Ta2WMo (Pmmm)

Ta2WMo was built from Ti2WMo (Pmmm; itself made from Mo by substitution) by replacing Ti by Ta.

Method
VASP relaxed the cell in PBE, with PBE PAW potentials (Mo_sv, Ta_pv, W_sv), a 450 eV cutoff, Gaussian smearing of 0.1 eV. A copy was also relaxed with the machine-learned potential PET-MAD-S 1.6.

Computing times, on virtual CPUs of a shared server
Method | k-points | One run
PBE (VASP) | 12×9×9 | 59 s on 1 CPU
r2SCAN+rVV10 (VASP) | 12×9×9 | 3.6 min on 2 CPUs
PET-MAD-S 1.6 | n/a | under 1 s on 1 CPU
One run is the wall time to compute the 4-atom cell from scratch, at fixed geometry with those k-points, plus any analysis of its bands, orbitals and charges, which differs between methods.

The plasma energy is the unscreened one, from the bands' slopes on the Fermi surface, which was sampled on a fine grid of its own, and not on the k-mesh. It is not the plasmon's energy, which is shifted by transitions between bands. Among metals that have been measured, Drude fits to optical data mostly come within 10% of such values for simple and noble metals. They are up to about 40% lower for transition metals and their compounds, and lower still for strongly correlated ones. The mean over directions is a root mean square. Spin-orbit coupling can matter with Ta and W: in tests on metals with 5d elements, it lowered the plasma energy by 5% typically and 17% at most. The product ρλ of resistivity and mean free path follows from the Fermi surface alone, which was sampled on a fine grid of its own, and not on the k-mesh. It assumes one mean free path λ for all electrons, and gives neither ρ nor λ by itself. The smaller it is, the less resistivity a thin film's or wire's surfaces add. As a guide to real films it is rough: among metals that have been measured, fits to resistivity against thickness match it for some, and are larger for most, at times tenfold. The mean over directions is a harmonic one. Spin-orbit coupling can matter with Ta and W: in tests on W and Pt, it raised ρλ by 10 to 25%.

Structure
{"space_group": "Pmmm (No. 47)", "abc_angstrom": [3.234, 4.521, 4.643], "angles": [90, 90, 90], "sites": [["Ta", "1f", 0.5, 0.5, 0], ["Ta", "1g", 0, 0.5, 0.5], ["Mo", "1d", 0.5, 0, 0.5], ["W", "1a", 0, 0, 0]]}

Properties
Property | Method and value
Formation energy (eV/atom) | PBE gives −0.076, PET-MAD-S 1.6 gives −0.072
Volume per atom (Å³) | PBE gives 16.97, PET-MAD-S 1.6 gives 16.80
Drude plasma energy (mean over directions), in eV | PBE gives 7.56
Resistivity times mean free path, ρλ (mean over directions), in 10⁻¹⁶ Ω m² | PBE gives 6.48

It has no band gap in PBE.

Stability
At 0 K, PBE finds no imaginary vibration at the zone centre.